Computed properties of Fe2Pt2SnSb (R3m)

Fe2Pt2SnSb was modelled from Mn2Pt2SnSb (R3m; itself made from MnPtSn by substitution) by replacing Mn by Fe.

How was it computed?
We optimised the atoms and lattice with plane-wave PBEsol in VASP, keeping the symmetry. For comparison we relaxed it with the machine-learned potential PET-OMat-S.

Computing times, on virtual CPUs of a shared server
Method | k-points | One run
PBEsol (VASP) | 9×9×9 | 1.7 min on 6 CPUs
PET-OMat-S | n/a | under 1 s on 1 CPU
One run is the wall time to compute the 6-atom cell from scratch, at fixed geometry with those k-points, plus any analysis of its bands, orbitals and charges, which differs between methods.

The density of states is a broadened average over interpolated bands, and can be 20% or more from the value at the Fermi level itself. The spins were started parallel, and another order may lie lower.

What does the calculation predict?
Property | PBEsol | PET-OMat-S
Formation energy (eV/atom) | −0.089 | −0.141
Spin moment per atom (μB) | 1.12 | n/a
Volume per atom (Å³) | 18.69 | 19.58
Bulk modulus (GPa) | n/a | 120
Density of states at E_F (states/eV per atom) | 1.29 | n/a

It has no band gap in PBEsol, and the states at the Fermi level are mainly Fe d. Local-orbital PBE in the program CP2K has no result, as it didn't converge within the allowed steps.

What is known of its stability?
At 0 K, PET-OMat-S finds no imaginary vibration in a supercell of 24 atoms.

Where are the atoms?
The crystal is trigonal (R3m). Its primitive cell in extended XYZ format, in Å:
6
Lattice="2.1482 3.7207 0 -2.1482 3.7207 0 0 -2.4805 7.0155" pbc="T T T"
Fe 0 0 0.045
Fe 0 2.48 3.464
Sn 0 4.961 1.735
Sb 0 0 5.281
Pt 0 2.48 6.108
Pt 0 0 2.659